Relaxed structures: ZrN

The outermost plane of N on both faces of a (10-10) film of ZrN was replaced by C, P or As. The film has 16 atoms in its cell. They relaxed, at the in-plane lattice that an earlier step gave it.

A (10-10) film of ZrN, about 11 Å thick, relaxed in PBEsol (GPAW):
16
Lattice="3.169 0 0 0 5.6395 0 0 0 23.0666" pbc="T T F"
N 0 4.23 6.809
Zr 1.584 2.876 7.4
Zr 1.584 5.583 7.4
N 0 1.41 8.366
N 1.584 4.23 9.237
Zr 0 0.006 10.148
Zr 0 2.813 10.148
N 1.584 1.41 11.064
N 0 4.23 12.003
Zr 1.584 2.826 12.919
Zr 1.584 5.633 12.919
N 0 1.41 13.829
N 1.584 4.23 14.701
Zr 0 0.056 15.666
Zr 0 2.764 15.666
N 1.584 1.41 16.257

A (10-10) film of ZrN, about 11 Å thick, with C for the outermost N, relaxed in PBEsol (GPAW):
16
Lattice="3.169 0 0 0 5.6395 0 0 0 22.4736" pbc="T T F"
C 0 4.23 6.411
Zr 1.584 2.872 7.11
Zr 1.584 5.587 7.11
N 0 1.41 8.072
N 1.584 4.23 8.955
Zr 0 0.005 9.852
Zr 0 2.815 9.852
N 1.584 1.41 10.761
N 0 4.23 11.713
Zr 1.584 2.825 12.622
Zr 1.584 5.634 12.622
N 0 1.41 13.518
N 1.584 4.23 14.402
Zr 0 0.052 15.364
Zr 0 2.767 15.364
C 1.584 1.41 16.062

A (10-10) film of ZrN, about 11 Å thick, with P for the outermost N, relaxed in PBEsol (GPAW):
16
Lattice="3.169 0 0 0 5.6395 0 0 0 22.4736" pbc="T T F"
P 0 4.23 5.658
Zr 1.584 2.834 7.177
Zr 1.584 5.625 7.177
N 0 1.41 8.026
N 1.584 4.23 8.915
Zr 0 0.005 9.861
Zr 0 2.815 9.861
N 1.584 1.41 10.778
N 0 4.23 11.695
Zr 1.584 2.825 12.613
Zr 1.584 5.635 12.613
N 0 1.41 13.558
N 1.584 4.23 14.448
Zr 0 0.015 15.296
Zr 0 2.805 15.296
P 1.584 1.41 16.816

A (10-10) film of ZrN, about 11 Å thick, with As for the outermost N, relaxed in PBEsol (GPAW):
16
Lattice="3.169 0 0 0 5.6395 0 0 0 22.4736" pbc="T T F"
As 0 4.23 5.412
Zr 1.584 2.827 7.18
Zr 1.584 5.632 7.18
N 0 1.41 8.025
N 1.584 4.23 8.923
Zr 0 0.004 9.852
Zr 0 2.816 9.852
N 1.584 1.41 10.78
N 0 4.23 11.693
Zr 1.584 2.824 12.622
Zr 1.584 5.636 12.622
N 0 1.41 13.551
N 1.584 4.23 14.448
Zr 0 0.007 15.294
Zr 0 2.812 15.294
As 1.584 1.41 17.062
